Relaxed structures: AlP

Biaxial strain was applied to AlP in the (11-20) plane. Positive strain is tensile. The atoms and the rest of the lattice relaxed, so that the only stress is the imposed one.

AlP (P63mc), relaxed in WC (SIESTA):
{"group": "P6_3mc", "cell": {"a": 3.876, "c": 6.372}, "sites": [["Al", "2b", "1/3", "2/3", 0.4998], ["P", "2b", "1/3", "2/3", 0.1252]]}

AlP (P63mc), -1.2% biaxial strain in the (11-20) plane, relaxed in r2SCAN (VASP):
{"group": "Cmc2_1", "cell": {"a": 3.893, "b": 6.607, "c": 6.272}, "sites": [["Al", "4a", 0, 0.3338, 0.4995], ["P", "4a", 0, 0.3304, 0.8755]]}

AlP (P63mc), -1.2% biaxial strain in the (11-20) plane, relaxed in LDA (GPAW):
{"group": "Cmc2_1", "cell": {"a": 3.871, "b": 6.565, "c": 6.227}, "sites": [["Al", "4a", 0, 0.334, 0.4993], ["P", "4a", 0, 0.3301, 0.8757]]}

AlP (P63mc), -1.2% biaxial strain in the (11-20) plane, relaxed in WC (SIESTA):
{"group": "Cmc2_1", "cell": {"a": 3.911, "b": 6.633, "c": 6.295}, "sites": [["Al", "4a", 0, 0.3341, 0.4994], ["P", "4a", 0, 0.33, 0.8756]]}

AlP (P63mc), -2.4% biaxial strain in the (11-20) plane, relaxed in r2SCAN (VASP):
{"group": "Cmc2_1", "cell": {"a": 3.929, "b": 6.527, "c": 6.196}, "sites": [["Al", "4a", 0, 0.3347, 0.4986], ["P", "4a", 0, 0.3267, 0.8764]]}

AlP (P63mc), -2.4% biaxial strain in the (11-20) plane, relaxed in LDA (GPAW):
{"group": "Cmc2_1", "cell": {"a": 3.911, "b": 6.486, "c": 6.152}, "sites": [["Al", "4a", 0, 0.3352, 0.4983], ["P", "4a", 0, 0.3258, 0.8767]]}

AlP (P63mc), -2.4% biaxial strain in the (11-20) plane, relaxed in WC (SIESTA):
{"group": "Cmc2_1", "cell": {"a": 3.95, "b": 6.553, "c": 6.219}, "sites": [["Al", "4a", 0, 0.3354, 0.4985], ["P", "4a", 0, 0.3256, 0.8765]]}

AlP (P63mc), -3.6% biaxial strain in the (11-20) plane, relaxed in r2SCAN (VASP):
{"group": "Cmc2_1", "cell": {"a": 3.97, "b": 6.447, "c": 6.12}, "sites": [["Al", "4a", 0, 0.3361, 0.4975], ["P", "4a", 0, 0.3221, 0.8775]]}

AlP (P63mc), -3.6% biaxial strain in the (11-20) plane, relaxed in LDA (GPAW):
{"group": "Cmc2_1", "cell": {"a": 3.955, "b": 6.406, "c": 6.076}, "sites": [["Al", "4a", 0, 0.3375, 0.4972], ["P", "4a", 0, 0.32, 0.8778]]}

AlP (P63mc), -3.6% biaxial strain in the (11-20) plane, relaxed in LAK (VASP):
{"group": "Cmc2_1", "cell": {"a": 3.976, "b": 6.476, "c": 6.146}, "sites": [["Al", "4a", 0, 0.3346, 0.4979], ["P", "4a", 0, 0.3244, 0.8771]]}

AlP (P63mc), -3.6% biaxial strain in the (11-20) plane, relaxed in WC (SIESTA):
{"group": "Cmc2_1", "cell": {"a": 3.994, "b": 6.472, "c": 6.142}, "sites": [["Al", "4a", 0, 0.3378, 0.4974], ["P", "4a", 0, 0.3197, 0.8776]]}

AlP (P63mc), -3.6% biaxial strain in the (11-20) plane, other dimensions held, relaxed in r2SCAN (VASP):
{"group": "Cmc2_1", "cell": {"a": 3.861, "b": 6.447, "c": 6.12}, "sites": [["Al", "4a", 0, 0.335, 0.4987], ["P", "4a", 0, 0.3268, 0.8763]]}

AlP (P63mc), -3.6% biaxial strain in the (11-20) plane, other dimensions held, relaxed in LDA (GPAW):
{"group": "Cmc2_1", "cell": {"a": 3.837, "b": 6.406, "c": 6.076}, "sites": [["Al", "4a", 0, 0.336, 0.4985], ["P", "4a", 0, 0.3256, 0.8765]]}

AlP (P63mc), -3.6% biaxial strain in the (11-20) plane, other dimensions held, relaxed in WC (SIESTA):
{"group": "Cmc2_1", "cell": {"a": 3.876, "b": 6.472, "c": 6.142}, "sites": [["Al", "4a", 0, 0.3363, 0.4987], ["P", "4a", 0, 0.3253, 0.8763]]}
